Computed properties of KRhS2 (R-3m)

KRhS2 was derived from AgRhS2 (R-3m) by replacing Ag by K.

HSE06: hybrid DFT (VASP), gave the structure
r2SCAN: meta-GGA DFT (VASP), relaxed for itself
PET-OMat-S: machine-learned potential, relaxed for itself
MS2: meta-GGA DFT (GPAW), at the HSE06 geometry

Computing times, on virtual CPUs of a shared Intel Xeon server
Method | k-points | One run
HSE06 (VASP) | 4×4×4 | not given
r2SCAN (VASP) | 12×12×12 | not given
MS2 (GPAW) | 12×12×12 | 51 min on 2 CPUs
TASK (GPAW) | 12×12×12 | 24 min on 2 CPUs
PET-OMat-S | n/a | under 1 s on 1 CPU
PBEsol+DMFT (w2dynamics) | 10×10×10 | not given
One run is the wall time to compute the 4-atom cell from scratch, at fixed geometry with those k-points, plus any analysis of its bands, orbitals and charges, which differs between methods. Semilocal runs correct the energies, forces and stresses of HSE06 (VASP) for a coarse k-mesh, and a single run's time leaves them out. DMFT's k-points and times are for primitive cells, which can have fewer atoms, and one run covers its bands and all the iterations of its loop.

A machine-learned potential finds that this structure, once disturbed, distorts and gains at least 280 meV per atom. The formation energy's elemental references include the S8 molecule. The HSE06 k-mesh is coarse, which can put its gap about 0.05 eV off.

The crystal is trigonal (R-3m). Its primitive cell in JSON:
{"lattice_angstrom": [[1.8204, 3.153, 0.0], [-1.8204, 3.153, 0.0], [0.0, -2.102, 8.1086]], "species": ["S", "S", "Rh", "K"], "fractional": [[0.1196, 0.1196, 0.3589], [0.8804, 0.8804, 0.6411], [0.5, 0.5, 0.5], [0.0, 0.0, 0.0]]}

Rh has 6 S at 2.39 Å.

Property | Method and value
Band gap (eV) | HSE06 gives 0.77, r2SCAN gives 0.22, MS2 gives 0.26
Formation energy (eV/atom) | HSE06 gives −0.654, r2SCAN gives −0.624, PET-OMat-S gives −0.486
Volume per atom (Å³) | HSE06 gives 23.27, r2SCAN gives 23.55, PET-OMat-S gives 23.99
Highest TO phonon at Γ (cm⁻¹) | PET-OMat-S gives 309

In HSE06 the gap is indirect. TASK in the program GPAW disagrees on the band gap, giving 1.48 eV. Dynamical mean-field theory (PBEsol+DMFT in w2dynamics; U = 4.5 eV and J = 0.67 eV on Rh d; a static U of 3 eV on S p) describes the paramagnet at 600 K. Such results depend on U and J, and a gap is typically 0.6 eV off. The paramagnet is an insulator, whose states are 49% Rh d just below the gap and 11% just above. It has a gap of about 0.5 eV and no large unscreened d moment.

At 0 K, PBEsol in the program VASP finds it unstable, with imaginary vibration at the zone centre (down to 91i cm⁻¹).